Relaxed structures: Tl2InScF6

In Tl2InScF6, every Tl atom was replaced by Na, Rb, Ag or Au. Each began in the structure of Tl2InScF6, and the atoms and the lattice relaxed within its symmetry.

Rb2InScF6 (Fm-3m), unstable to distortion according to a learned potential, relaxed in PBEsol (VASP):
{"group": "Fm-3m", "cell": {"a": 9.139}, "sites": [["F", "24e", 0, 0, 0.2796], ["In", "4a", 0, 0, 0], ["Rb", "8c", 0.25, 0.25, 0.25], ["Sc", "4b", 0, 0, 0.5]]}

Au2InScF6 (Fm-3m), held on the lattice of Tl2InScF6, relaxed in PBEsol (VASP):
{"group": "Fm-3m", "cell": {"a": 9.05}, "sites": [["Au", "8c", 0.25, 0.25, 0.25], ["F", "24e", 0, 0, 0.2688], ["In", "4a", 0, 0, 0], ["Sc", "4b", 0, 0, 0.5]]}
